Cr2Ga (I4/mmm)

Cr2Ga was derived from Cr2Al (I4/mmm) by replacing Al by Ga.

VASP relaxed the cell in r2SCAN, with PBE PAW potentials (Cr, Ga_d), a 450 eV cutoff, Gaussian smearing of 0.1 eV. A copy was also relaxed with PBEsol (VASP), the machine-learned potential SevenNet-l3i5 and LAK (VASP).

Computing times, on virtual CPUs of a shared Intel Xeon server
Method | k-points | One run
r2SCAN (VASP) | 13×13×13 | 90 s on 1 CPU
PBEsol (VASP) | 13×13×13 | 45 s on 1 CPU
LAK (VASP) | 13×13×13 | 2.1 min on 1 CPU
SevenNet-l3i5 | n/a | under 1 s on 1 CPU
One run is the wall time to compute the 3-atom cell from scratch, at fixed geometry with those k-points, plus any analysis of its bands, orbitals and charges, which differs between methods.

The properties listed below are for a state with no moment on Cr. The Fermi velocity is from interpolated bands, which at times puts it 10 to 20% too low. The density of states is a broadened average over interpolated bands, and can be 20% or more from the value at the Fermi level itself.

The crystal is tetragonal (I4/mmm). Its primitive cell in fractional coordinates:
a, b, c = 2.942, 2.942, 4.714 Å; α, β, γ = 108.18°, 108.18°, 90°
Ga 0 0 0
Cr 0.6839 0.6839 0.3677
Cr 0.3161 0.3161 0.6323

Property | r2SCAN | PBEsol | SevenNet-l3i5 | LAK
Formation energy (eV/atom) | 0.123 | −0.065 | −0.087 | 0.336
Volume per atom (Å³) | 12.20 | 12.09 | 12.61 | 12.74
Bulk modulus (GPa) | n/a | 211 | 163 | n/a
Density of states at E_F (states/eV per atom) | 0.77 | 0.88 | n/a | 0.74
Shear modulus (GPa) | n/a | 107 | 39 | n/a
Debye temperature from elasticity (K) | n/a | 530 | 326 | n/a
Highest phonon at Γ (cm⁻¹) | 380 | 368 | 310 | n/a
Mean Fermi velocity (10⁵ m/s) | 3.1 | 2.7 | n/a | 3.2

It has no band gap in r2SCAN, and the states at the Fermi level are mainly Cr d.

At 0 K, r2SCAN finds no imaginary vibration at the zone centre. In r2SCAN it is unstable against its elements.